Relaxed structures: GdNbO4

In GdNbO4, a fraction x of the Gd atoms was replaced by Dy. Every composition used one cell of 12 atoms with 2 of these sites, and the atoms and the lattice relaxed.

GdNbO4 (C2/c), spin-polarized, relaxed in r2SCAN:
{"group": "C2/c", "cell": {"a": 7.151, "b": 11.119, "c": 5.127, "beta": 131.62}, "sites": [["Gd", "4e", 0, 0.1287, 0.75], ["Nb", "4e", 0, 0.3928, 0.25], ["O", "8f", 0.1572, 0.2909, 0.1612], ["O", "8f", 0.2444, 0.4674, 0.6969]]}

DyNbO4 (C2/c), spin-polarized, relaxed in PBEsol:
{"group": "C2/c", "cell": {"a": 7.001, "b": 10.922, "c": 5.058, "beta": 131.15}, "sites": [["Dy", "4e", 0, 0.1298, 0.75], ["Nb", "4e", 0, 0.3957, 0.25], ["O", "8f", 0.1578, 0.2892, 0.1598], ["O", "8f", 0.2447, 0.4689, 0.7081]]}

DyNbO4 (C2/c), spin-polarized, relaxed in r2SCAN:
{"group": "C2/c", "cell": {"a": 7.081, "b": 11.009, "c": 5.09, "beta": 131.54}, "sites": [["Dy", "4e", 0, 0.1288, 0.75], ["Nb", "4e", 0, 0.393, 0.25], ["O", "8f", 0.1583, 0.2899, 0.1599], ["O", "8f", 0.2456, 0.4677, 0.7021]]}
